Relaxed structures from a DFT study of P on O's site in HfO2 (Pca21)

They can include metastable forms and reference structures, such as a clean host or a free molecule. Learned potentials proposed many of the starting structures, and made any amorphous part.

A periodic cell (Hf64O127P, atomic moments summing to 0.6 μB), relaxed in r2SCAN:
192
Lattice="0 10.0601 10.1175 0 10.0601 -10.1175 -10.4923 10.0601 0" pbc="T T T"
O -1.222 10.247 -8.925
O -3.874 14.902 -8.867
O -6.467 15.285 -8.859
O -9.042 19.851 -8.91
O -7.149 17.94 -8.292
O -2.003 13.039 -8.246
Hf -0.141 8.915 -7.612
Hf -2.799 11.267 -7.599
Hf -5.427 13.923 -7.588
Hf -8.043 16.26 -7.58
O -1.394 10.26 -6.361
O -4.057 14.919 -6.325
O -6.667 15.263 -6.325
O -9.176 19.809 -6.317
O -0.69 7.897 -5.792
O -3.316 12.233 -5.768
O -5.948 12.917 -5.775
O -3.37 17.305 -5.796
O -5.955 17.916 -5.777
O -8.55 17.21 -5.738
O -0.701 13.064 -5.602
O -8.445 22.21 -5.643
Hf -2.428 8.904 -5.077
Hf -5.065 11.24 -5.062
Hf -7.701 13.915 -5.059
Hf -10.32 16.27 -5.059
Hf -10.274 21.354 -5.148
Hf -2.47 13.918 -5.011
Hf -5.082 16.254 -5.038
Hf -7.692 18.907 -5.022
O -1.207 5.221 -3.8
O -3.824 9.873 -3.809
O -6.444 10.247 -3.802
O -1.197 10.283 -3.839
O -9.083 14.89 -3.79
O -3.847 14.914 -3.774
O -6.464 15.274 -3.784
O -1.21 15.301 -3.758
O -9.087 19.934 -3.803
O -3.823 19.938 -3.793
O -6.449 20.302 -3.778
O -9.061 24.974 -3.778
O -1.908 7.903 -3.266
O -7.165 12.911 -3.254
O -1.919 17.934 -3.27
O -4.548 12.233 -3.246
O -1.958 12.953 -3.182
O -9.789 17.264 -3.241
O -4.542 17.268 -3.24
O -7.166 17.935 -3.216
O -9.789 22.295 -3.247
O -7.149 22.993 -3.217
Hf -0.168 8.92 -2.563
Hf -8.021 11.214 -2.558
Hf -0.179 3.852 -2.539
Hf -2.779 6.216 -2.534
Hf -5.403 8.883 -2.537
Hf -2.79 11.232 -2.537
Hf -5.434 13.909 -2.511
Hf -0.174 13.909 -2.526
Hf -8.052 16.247 -2.52
Hf -2.801 16.262 -2.511
Hf -5.419 18.944 -2.512
Hf -8.049 21.295 -2.545
O -1.404 5.211 -1.275
O -4.027 9.868 -1.274
O -6.645 10.25 -1.267
O -1.409 10.255 -1.289
O -9.295 14.889 -1.254
O -4.054 14.897 -1.257
O -6.684 15.261 -1.25
O -9.281 19.933 -1.278
O -4.043 19.936 -1.266
O -6.664 20.312 -1.263
O -9.287 24.958 -1.262
O -1.423 15.28 -1.248
O -0.75 2.82 -0.777
O -8.597 12.213 -0.752
O -3.318 7.2 -0.72
O -5.935 7.869 -0.745
O -0.706 7.905 -0.728
O -3.336 12.228 -0.711
O -5.976 12.91 -0.703
O -0.704 12.921 -0.707
O -8.578 17.262 -0.712
O -3.341 17.252 -0.71
O -5.953 17.944 -0.707
O -0.702 17.943 -0.733
O -8.57 22.29 -0.722
O -3.33 22.291 -0.711
O -5.942 22.986 -0.707
O -8.557 27.291 -0.699
Hf -10.338 11.161 -0.195
Hf -2.461 3.859 0.001
Hf -5.078 6.18 -0.02
Hf -7.67 8.851 -0.017
Hf -2.445 8.893 -0.007
Hf -5.061 11.231 -0.006
Hf -7.731 13.888 0.022
Hf -2.454 13.917 0.006
Hf -5.09 16.249 0.015
Hf -10.318 16.296 -0.027
Hf -2.463 18.931 0.003
Hf -7.696 18.954 -0.005
Hf -10.313 21.298 -0.007
Hf -5.082 21.294 0.004
Hf -7.703 23.972 0.005
Hf -10.323 26.319 0.008
O -1.306 5.36 1.231
O -1.202 10.261 1.245
O -3.819 9.877 1.257
O -6.405 10.2 1.27
O -9.12 14.931 1.285
O -3.839 14.903 1.266
O -6.479 15.248 1.273
O -1.212 15.279 1.267
O -9.077 19.931 1.252
O -3.832 19.936 1.26
O -6.457 20.304 1.261
O -9.082 24.956 1.266
O -4.553 7.203 1.775
O -1.943 7.936 1.842
O -4.559 12.229 1.814
O -7.222 12.86 1.825
O -1.924 12.924 1.814
O -9.809 17.261 1.829
O -4.546 17.262 1.809
O -7.166 17.949 1.81
O -1.908 17.954 1.803
O -9.787 22.291 1.809
O -4.557 22.283 1.82
O -7.168 22.979 1.808
O -9.789 27.311 1.829
P -10.044 12.106 2.092
Hf -2.866 6.253 2.519
Hf -0.175 8.904 2.527
Hf -2.793 11.239 2.524
Hf -5.431 13.908 2.544
Hf -0.171 13.917 2.529
Hf -2.792 16.272 2.529
Hf -5.408 18.954 2.528
Hf -8.042 21.294 2.526
Hf -0.285 4.242 2.62
Hf -5.378 8.856 2.552
Hf -7.882 11.063 2.567
Hf -8.035 16.287 2.55
O -4.012 9.879 3.792
O -6.571 10.198 3.847
O -1.407 10.266 3.776
O -4.046 14.907 3.784
O -9.295 14.973 3.843
O -6.671 15.27 3.797
O -1.418 15.283 3.788
O -9.279 19.945 3.771
O -4.022 19.95 3.777
O -6.65 20.313 3.785
O -9.293 24.952 3.794
O -1.495 5.345 3.866
O -3.322 12.235 4.337
O -5.926 12.917 4.347
O -0.701 12.924 4.338
O -8.57 17.291 4.349
O -3.32 17.271 4.333
O -5.94 17.948 4.33
O -8.57 22.292 4.338
O -0.69 7.927 4.367
Hf -2.45 8.902 5.047
Hf -10.317 21.296 5.047
Hf -5.052 11.232 5.077
Hf -7.685 13.904 5.092
Hf -2.449 13.924 5.05
Hf -10.319 16.32 5.134
Hf -5.064 16.268 5.059
Hf -7.682 18.957 5.051
O -1.21 10.253 6.3
O -3.82 14.908 6.316
O -6.436 15.278 6.326
O -9.074 19.933 6.282
O -1.921 12.917 6.845
O -4.535 12.234 6.876
O -9.765 17.265 6.896
O -4.528 17.262 6.865
O -7.156 17.948 6.865
O -9.791 22.271 6.877
Hf -0.19 8.872 7.552
Hf -2.8 11.245 7.583
Hf -5.409 13.916 7.594
Hf -8.019 16.257 7.604
O -1.43 10.204 8.798
O -4.022 14.9 8.841
O -9.243 19.862 8.774
O -6.65 15.269 8.851

A periodic cell (Hf64O127P, charge +2, atomic moments summing to 0.7 μB), relaxed in r2SCAN:
192
Lattice="0 10.0601 10.1175 0 10.0601 -10.1175 -10.4923 10.0601 0" pbc="T T T"
O -1.208 10.301 -8.862
O -3.818 14.854 -8.854
O -6.446 15.283 -8.852
O -7.175 17.965 -8.284
O -1.651 12.739 -8.176
P -0.15 11.922 -8.13
Hf -0.164 8.866 -7.557
Hf -5.424 13.924 -7.58
Hf -8.036 16.262 -7.58
Hf -2.932 11.122 -7.512
O -1.459 10.207 -6.301
O -4.035 14.905 -6.322
O -6.656 15.271 -6.329
O -9.222 19.856 -6.313
O -0.699 7.877 -5.783
O -3.333 12.228 -5.763
O -5.95 12.917 -5.78
O -8.563 17.227 -5.754
O -3.357 17.289 -5.8
O -5.956 17.933 -5.771
O -8.557 22.288 -5.798
O -0.682 13.066 -5.639
Hf -7.698 13.92 -5.061
Hf -10.317 16.255 -5.055
Hf -10.32 21.332 -5.112
Hf -2.453 8.864 -5.018
Hf -5.093 11.25 -5.022
Hf -2.462 13.915 -5.008
Hf -5.078 16.259 -5.043
Hf -7.7 18.907 -5.021
O -1.215 5.226 -3.803
O -3.833 9.876 -3.79
O -6.451 10.241 -3.785
O -1.199 10.27 -3.806
O -9.087 14.883 -3.786
O -3.846 14.906 -3.781
O -6.466 15.277 -3.786
O -1.212 15.293 -3.769
O -9.087 19.944 -3.807
O -3.83 19.931 -3.792
O -6.452 20.297 -3.792
O -9.057 24.978 -3.757
O -7.16 12.906 -3.265
O -1.915 17.924 -3.27
O -9.777 22.304 -3.275
O -1.906 7.895 -3.241
O -4.55 12.234 -3.232
O -1.944 12.936 -3.207
O -9.786 17.263 -3.244
O -4.539 17.266 -3.246
O -7.17 17.942 -3.217
O -7.147 22.97 -3.246
Hf -0.172 3.861 -2.555
Hf -8.003 11.208 -2.573
Hf -2.793 6.215 -2.547
Hf -5.409 8.88 -2.517
Hf -0.161 8.912 -2.543
Hf -2.79 11.231 -2.517
Hf -5.432 13.917 -2.51
Hf -0.165 13.91 -2.523
Hf -2.8 16.247 -2.521
Hf -8.054 16.256 -2.517
Hf -5.419 18.941 -2.517
Hf -8.05 21.288 -2.535
O -1.411 5.229 -1.283
O -4.029 9.862 -1.262
O -1.408 10.246 -1.273
O -6.648 10.254 -1.253
O -4.05 14.901 -1.26
O -6.679 15.269 -1.255
O -1.416 15.282 -1.255
O -9.276 19.932 -1.274
O -4.035 19.936 -1.263
O -6.654 20.315 -1.268
O -9.28 24.956 -1.252
O -9.299 14.894 -1.242
O -0.761 2.849 -0.789
O -8.603 12.223 -0.765
O -3.327 7.191 -0.719
O -5.952 7.876 -0.718
O -0.703 7.893 -0.716
O -3.338 12.229 -0.704
O -5.98 12.915 -0.698
O -0.704 12.915 -0.716
O -8.584 17.255 -0.696
O -3.343 17.255 -0.718
O -5.953 17.943 -0.707
O -0.707 17.95 -0.725
O -8.57 22.292 -0.726
O -3.317 22.291 -0.708
O -5.94 22.975 -0.715
O -8.551 27.295 -0.68
Hf -10.321 11.178 -0.329
Hf -2.47 3.901 -0.083
Hf -5.075 6.192 -0.013
Hf -7.687 8.878 0.01
Hf -2.447 8.891 -0.002
Hf -5.068 11.23 0.002
Hf -7.722 13.9 0.006
Hf -2.448 13.915 0.005
Hf -5.094 16.244 0.013
Hf -10.322 16.288 -0.004
Hf -2.471 18.898 -0.017
Hf -7.697 18.96 -0.016
Hf -10.318 21.297 0.002
Hf -5.077 21.289 -0.005
Hf -7.699 23.967 0.014
Hf -10.315 26.318 0.003
O -9.075 9.99 1.22
O -1.276 5.215 1.254
O -3.827 9.866 1.268
O -6.426 10.225 1.285
O -1.206 10.248 1.255
O -9.105 14.891 1.319
O -3.838 14.897 1.262
O -6.479 15.246 1.272
O -1.207 15.288 1.268
O -9.081 19.918 1.256
O -3.86 19.885 1.266
O -6.457 20.314 1.265
O -9.073 24.968 1.273
O -4.559 7.182 1.789
O -1.925 7.894 1.82
O -4.576 12.228 1.819
O -7.294 12.869 1.814
O -1.924 12.92 1.813
O -4.554 17.245 1.814
O -7.177 17.954 1.8
O -1.921 17.972 1.802
O -9.78 22.297 1.805
O -4.473 22.309 1.81
O -7.142 22.969 1.811
O -9.779 27.349 1.812
O -9.819 17.218 1.853
Hf -2.85 6.24 2.523
Hf -5.395 8.862 2.544
Hf -0.174 8.897 2.532
Hf -2.8 11.238 2.526
Hf -5.436 13.906 2.543
Hf -0.174 13.917 2.532
Hf -2.799 16.259 2.527
Hf -5.447 18.921 2.527
Hf -8.05 21.291 2.534
Hf -7.929 11.126 2.605
Hf -8.014 16.297 2.556
Hf -0.162 4.244 2.695
O -1.443 5.333 3.836
O -4.037 9.876 3.797
O -6.622 10.219 3.818
O -1.421 10.256 3.776
O -4.054 14.896 3.778
O -6.667 15.265 3.804
O -1.421 15.278 3.787
O -9.292 19.95 3.772
O -4.079 19.923 3.808
O -6.667 20.309 3.796
O -9.286 24.957 3.794
O -9.242 15.001 3.889
O -3.333 12.233 4.339
O -5.964 12.898 4.331
O -0.703 12.925 4.345
O -8.575 17.305 4.347
O -3.327 17.257 4.338
O -5.959 17.929 4.323
O -0.692 7.932 4.378
O -8.575 22.295 4.351
Hf -2.462 8.899 5.047
Hf -2.454 13.918 5.048
Hf -10.326 21.293 5.048
Hf -5.06 11.232 5.075
Hf -7.689 13.911 5.099
Hf -5.071 16.258 5.058
Hf -7.688 18.956 5.06
Hf -10.311 16.347 5.16
O -1.222 10.252 6.302
O -3.831 14.903 6.315
O -6.44 15.271 6.328
O -9.082 19.933 6.28
O -4.537 12.231 6.872
O -1.923 12.925 6.851
O -9.761 17.262 6.914
O -4.53 17.267 6.864
O -7.154 17.944 6.873
O -9.805 22.247 6.914
Hf -0.197 8.864 7.543
Hf -2.807 11.246 7.571
Hf -5.417 13.908 7.589
Hf -8.008 16.259 7.625
O -1.428 10.203 8.8
O -4.008 14.884 8.842
O -9.213 19.822 8.764
O -6.636 15.264 8.859

A periodic cell (Hf64O127P, charge +5), relaxed in r2SCAN:
192
Lattice="0 10.0601 10.1175 0 10.0601 -10.1175 -10.4923 10.0601 0" pbc="T T T"
O -3.844 14.898 -8.831
O -6.47 15.286 -8.846
O -0.619 10.314 -8.648
O -7.172 17.956 -8.351
O -1.766 12.836 -8.297
Hf -5.447 13.939 -7.571
Hf -8.029 16.234 -7.621
Hf -2.893 11.302 -7.454
P -10.324 21.201 -7.476
Hf -0.195 8.44 -7.279
O -9.177 20.07 -7.265
O -1.547 10.004 -6.344
O -4.042 14.912 -6.308
O -6.688 15.29 -6.316
O -6.616 20.178 -6.185
O -8.818 17.508 -5.992
O -5.958 12.935 -5.78
O -3.348 17.28 -5.759
O -6.013 17.847 -5.801
O -3.335 12.26 -5.719
O -0.733 13.143 -5.728
O -8.681 22.304 -5.727
O -0.845 7.741 -5.576
Hf -7.689 13.905 -5.058
Hf -2.582 8.841 -4.975
Hf -5.136 11.264 -5.008
Hf -2.488 14.005 -5.047
Hf -10.324 16.155 -4.987
Hf -5.075 16.244 -5.026
Hf -7.647 18.833 -4.923
Hf -0.059 11.522 -4.785
O -9.138 20.017 -4.06
O -1.236 5.225 -3.775
O -3.885 9.888 -3.755
O -1.28 10.22 -3.776
O -6.471 10.252 -3.771
O -9.088 14.882 -3.78
O -3.842 14.899 -3.757
O -6.474 15.279 -3.782
O -1.25 15.305 -3.786
O -3.819 19.937 -3.759
O -9.104 24.965 -3.783
O -6.443 20.266 -3.727
O -1.798 12.809 -3.371
O -7.145 12.902 -3.274
O -9.733 17.289 -3.289
O -7.12 22.937 -3.311
O -1.958 7.89 -3.169
O -4.523 12.256 -3.225
O -4.536 17.273 -3.24
O -7.142 17.919 -3.217
O -1.898 17.961 -3.213
O -9.735 22.35 -3.136
Hf -0.188 3.881 -2.539
Hf -2.82 6.201 -2.492
Hf -5.406 8.901 -2.538
Hf -0.207 8.869 -2.538
Hf -7.993 11.247 -2.524
Hf -2.817 11.232 -2.496
Hf -5.413 13.926 -2.508
Hf -0.198 13.978 -2.484
Hf -8.051 16.244 -2.483
Hf -2.804 16.274 -2.527
Hf -5.375 18.951 -2.46
Hf -8.006 21.267 -2.534
O -9.264 19.923 -1.363
O -1.422 5.237 -1.255
O -1.401 10.265 -1.259
O -9.296 14.937 -1.265
O -6.646 15.305 -1.265
O -1.424 15.273 -1.264
O -9.27 24.943 -1.266
O -4.032 9.872 -1.244
O -6.628 10.248 -1.242
O -4.034 14.92 -1.246
O -4.005 19.928 -1.221
O -6.639 20.323 -1.232
O -0.732 2.93 -0.756
O -8.576 12.298 -0.771
O -3.346 7.2 -0.683
O -5.942 7.866 -0.738
O -0.71 7.911 -0.721
O -3.344 12.247 -0.717
O -5.971 12.929 -0.735
O -0.721 12.924 -0.713
O -8.573 17.273 -0.697
O -3.336 17.279 -0.735
O -0.718 17.927 -0.714
O -5.95 17.96 -0.702
O -8.554 22.264 -0.716
O -3.313 22.317 -0.709
O -5.937 22.967 -0.707
O -8.564 27.305 -0.74
Hf -10.307 11.367 -0.234
Hf -2.479 3.894 0.006
Hf -5.064 6.169 0.014
Hf -7.567 8.781 -0.038
Hf -2.461 8.911 0.013
Hf -5.08 11.253 0.013
Hf -2.448 13.906 0.029
Hf -7.69 13.988 -0.032
Hf -10.328 16.31 0.009
Hf -5.081 16.287 -0.001
Hf -2.462 18.863 0.01
Hf -7.682 18.962 0.022
Hf -10.314 21.288 -0.014
Hf -5.043 21.303 0.035
Hf -7.698 23.939 0.014
Hf -10.318 26.283 -0.029
O -9.077 19.942 1.247
O -1.263 5.263 1.26
O -3.879 9.873 1.285
O -6.544 10.291 1.331
O -1.226 10.272 1.275
O -9.119 14.891 1.279
O -3.851 14.915 1.269
O -1.21 15.282 1.269
O -6.469 15.375 1.26
O -3.646 20.001 1.299
O -6.389 20.298 1.295
O -9.08 24.946 1.265
O -9.542 12.168 1.702
O -7.096 13.06 1.705
O -9.733 27.314 1.68
O -4.575 7.2 1.818
O -1.935 7.924 1.826
O -4.563 12.249 1.804
O -1.941 12.929 1.845
O -9.804 17.265 1.837
O -4.496 17.316 1.774
O -1.851 17.929 1.826
O -7.178 17.975 1.839
O -9.797 22.295 1.806
O -4.516 22.332 1.838
O -7.158 22.97 1.826
Hf -2.838 6.274 2.535
Hf -0.187 8.917 2.548
Hf -0.181 13.897 2.545
Hf -5.385 14 2.477
Hf -2.827 16.232 2.546
Hf -0.23 4.069 2.564
Hf -5.426 8.863 2.56
Hf -2.823 11.234 2.55
Hf -8.047 16.294 2.551
Hf -5.436 18.931 2.584
Hf -8.06 21.298 2.554
Hf -7.511 11.543 2.856
O -1.414 5.319 3.767
O -4.05 9.859 3.824
O -1.437 10.278 3.829
O -9.286 14.939 3.813
O -4.058 14.898 3.809
O -6.658 15.222 3.804
O -1.429 15.268 3.802
O -9.31 19.942 3.824
O -4.131 19.986 3.841
O -6.71 20.315 3.826
O -9.266 25.007 3.796
O -6.144 12.683 4.09
O -3.4 17.269 4.296
O -5.991 17.931 4.346
O -0.707 7.923 4.368
O -3.392 12.254 4.353
O -0.709 12.93 4.38
O -8.58 17.265 4.364
O -8.603 22.303 4.364
Hf -2.437 8.889 5.091
Hf -5.031 11.188 5.132
Hf -2.469 13.905 5.078
Hf -7.739 13.961 5.111
Hf -10.324 16.317 5.089
Hf -5.099 16.262 5.085
Hf -7.723 18.954 5.085
Hf -10.341 21.296 5.105
O -3.855 14.898 6.338
O -6.476 15.253 6.327
O -1.205 10.249 6.395
O -9.076 19.927 6.402
O -4.537 17.278 6.848
O -4.521 12.232 6.879
O -1.916 12.918 6.873
O -9.786 17.261 6.893
O -7.154 17.946 6.889
O -9.804 22.262 6.962
Hf -0.16 8.858 7.634
Hf -2.782 11.246 7.625
Hf -5.417 13.906 7.616
Hf -8.025 16.263 7.599
O -4.032 14.89 8.872
O -6.651 15.261 8.857
O -1.391 10.275 8.976
O -9.231 19.896 9.043

A periodic cell (Hf64O127P, charge +4, atomic moments summing to 0.8 μB), relaxed in r2SCAN:
192
Lattice="0 10.0601 10.1175 0 10.0601 -10.1175 -10.4923 10.0601 0" pbc="T T T"
O -9.184 19.933 -8.959
O -1.203 10.323 -8.855
O -3.887 14.889 -8.855
O -6.502 15.353 -8.841
O -1.817 12.953 -8.312
O -7.284 18.153 -8.162
Hf -0.243 8.859 -7.585
Hf -2.81 11.259 -7.577
Hf -5.445 13.945 -7.577
Hf -8.067 16.285 -7.562
O -1.418 10.259 -6.317
O -4.049 14.919 -6.312
O -6.679 15.281 -6.317
O -9.267 19.891 -6.334
O -6.581 20.231 -6.222
O -8.555 22.369 -5.939
O -0.723 7.899 -5.779
O -3.322 12.247 -5.765
O -5.958 12.932 -5.762
O -0.697 12.936 -5.811
O -3.386 17.323 -5.815
O -5.956 17.906 -5.751
O -8.58 17.243 -5.721
Hf -5.085 11.251 -5.057
Hf -7.71 13.925 -5.051
Hf -10.341 16.263 -5.052
Hf -2.473 8.892 -5.045
Hf -2.475 13.909 -4.999
Hf -5.081 16.243 -5.025
Hf -10.413 21.264 -5.006
Hf -7.679 18.862 -4.947
O -1.214 5.231 -3.786
O -3.845 9.887 -3.789
O -6.469 10.274 -3.794
O -1.225 10.257 -3.787
O -9.103 14.899 -3.795
O -3.832 14.902 -3.766
O -6.467 15.278 -3.778
O -1.189 15.263 -3.78
O -3.835 19.943 -3.783
O -9.093 19.965 -3.815
O -6.453 20.312 -3.75
O -9.047 25.014 -3.759
O -1.908 12.899 -3.253
O -1.925 17.931 -3.262
O -9.756 22.34 -3.34
O -7.142 22.983 -3.257
O -1.921 7.902 -3.246
O -4.556 12.247 -3.23
O -7.193 12.943 -3.202
O -9.788 17.278 -3.235
O -4.544 17.267 -3.23
O -7.162 17.949 -3.192
Hf -0.189 3.853 -2.537
Hf -2.787 6.221 -2.518
Hf -5.421 8.91 -2.538
Hf -0.183 8.888 -2.507
Hf -8.044 11.234 -2.542
Hf -2.816 11.239 -2.51
Hf -5.432 13.921 -2.505
Hf -0.165 13.92 -2.506
Hf -8.063 16.258 -2.536
Hf -2.814 16.271 -2.499
Hf -5.401 18.953 -2.487
Hf -8.037 21.294 -2.51
O -1.401 5.209 -1.269
O -4.047 9.871 -1.257
O -6.668 10.258 -1.269
O -1.427 10.258 -1.267
O -9.276 14.898 -1.277
O -6.677 15.307 -1.26
O -1.428 15.286 -1.256
O -9.285 19.946 -1.277
O -9.299 24.979 -1.252
O -4.066 14.906 -1.235
O -4.03 19.942 -1.248
O -6.661 20.32 -1.242
O -0.713 2.849 -0.695
O -3.339 7.204 -0.698
O -5.983 7.868 -0.724
O -0.723 7.905 -0.71
O -3.357 12.254 -0.715
O -6.03 12.92 -0.671
O -0.726 12.919 -0.725
O -8.595 17.259 -0.703
O -3.356 17.26 -0.692
O -5.952 17.951 -0.689
O -0.72 17.965 -0.716
O -8.593 22.321 -0.747
O -3.33 22.299 -0.716
O -5.951 22.991 -0.702
O -8.584 27.305 -0.683
O -8.641 12.204 -0.617
Hf -10.409 11.127 -0.172
Hf -7.685 8.846 -0.08
Hf -7.761 13.965 -0.1
Hf -2.475 3.87 -0.02
Hf -5.085 6.173 -0.028
Hf -2.465 8.908 0.014
Hf -5.054 11.257 -0.017
Hf -2.458 13.933 0.012
Hf -10.335 16.302 -0.023
Hf -5.104 16.258 0.039
Hf -2.486 18.938 0
Hf -7.695 18.956 0.008
Hf -10.327 21.303 0.009
Hf -5.081 21.307 0.027
Hf -7.721 23.988 0.022
Hf -10.35 26.322 0.017
O -1.358 5.38 1.227
O -6.369 10.173 1.219
O -3.819 9.909 1.28
O -1.206 10.268 1.261
O -9.175 14.858 1.258
O -3.845 14.907 1.29
O -6.519 15.121 1.288
O -1.232 15.295 1.274
O -9.082 19.93 1.261
O -3.829 19.941 1.277
O -6.456 20.307 1.279
O -9.101 24.977 1.274
O -4.602 7.196 1.776
O -4.659 12.25 1.826
O -1.948 12.934 1.814
O -9.825 17.233 1.833
O -4.571 17.242 1.838
O -7.164 17.923 1.808
O -1.95 17.977 1.808
O -9.79 22.308 1.805
O -4.512 22.32 1.826
O -7.159 22.99 1.806
O -9.815 27.328 1.835
O -1.967 7.949 1.856
O -7.534 12.792 1.978
Hf -2.894 6.274 2.52
Hf -0.187 8.909 2.535
Hf -7.869 10.601 2.484
Hf -2.796 11.256 2.546
Hf -0.178 13.925 2.539
Hf -8.066 16.299 2.546
Hf -2.795 16.27 2.536
Hf -5.417 18.96 2.546
Hf -8.052 21.303 2.536
Hf -0.438 4.18 2.578
Hf -5.317 8.838 2.599
Hf -5.346 13.962 2.621
P -8.946 12.781 2.716
O -1.479 5.322 3.842
O -4.023 9.904 3.816
O -1.419 10.274 3.785
O -9.279 14.917 3.826
O -4.028 14.93 3.81
O -6.644 15.321 3.814
O -1.423 15.293 3.8
O -9.29 19.946 3.782
O -4.033 19.956 3.791
O -6.663 20.323 3.793
O -9.292 24.983 3.787
O -3.357 12.273 4.333
O -8.571 17.271 4.343
O -3.331 17.281 4.339
O -8.583 22.303 4.35
O -0.699 7.923 4.375
O -5.98 12.935 4.36
O -0.709 12.934 4.351
O -5.948 17.982 4.363
Hf -2.455 8.908 5.058
Hf -5.062 11.255 5.103
Hf -2.441 13.933 5.079
Hf -10.317 16.33 5.13
Hf -5.047 16.326 5.084
Hf -7.701 18.976 5.059
Hf -10.325 21.302 5.06
Hf -7.606 14.057 5.187
O -1.226 10.257 6.315
O -3.828 14.923 6.331
O -9.086 19.945 6.299
O -6.432 15.307 6.351
O -4.533 12.245 6.88
O -1.921 12.926 6.876
O -9.777 17.276 6.891
O -4.535 17.284 6.882
O -7.173 17.97 6.887
O -9.804 22.272 6.914
Hf -0.201 8.875 7.546
Hf -2.813 11.251 7.583
Hf -5.396 13.912 7.626
Hf -8.031 16.294 7.639
O -1.418 10.239 8.821
O -4.019 14.898 8.849
O -9.277 19.894 8.784
O -6.655 15.27 8.859
